Relaxed structures: RbReO4

In RbReO4, every Rb atom was replaced by Na or Ag. Each began in the structure of RbReO4, and the atoms and the lattice relaxed within its symmetry.

RbReO4 (I41/a), relaxed in PBE (GPAW):
{"group": "I4_1/a", "origin": 2, "cell": {"a": 5.997, "c": 13.49}, "sites": [["O", "16f", 0.1074, 0.4623, 0.1986], ["Rb", "4b", 0, 0.25, 0.625], ["Re", "4a", 0, 0.25, 0.125]]}
